Relaxed structures: PbSiS2F2

In PbSiS2F2, every Pb atom was replaced by Sr, Sn or Ba. Each began in the structure of PbSiS2F2, and the atoms and the lattice relaxed within its symmetry.

BaSiS2F2 (Pmn21), held on the lattice of PbSiS2F2, relaxed in rev-vdW-DF2 (VASP):
{"group": "Pmn2_1", "cell": {"a": 4.693, "b": 9.284, "c": 5.666}, "sites": [["Ba", "2a", 0, 0.1288, 0.1725], ["F", "2a", 0, 0.5684, 0.3289], ["F", "2a", 0, 0.8577, 0.3546], ["S", "2a", 0, 0.2326, 0.6787], ["S", "2a", 0, 0.6847, 0.8025], ["Si", "2a", 0, 0.7083, 0.1627]]}
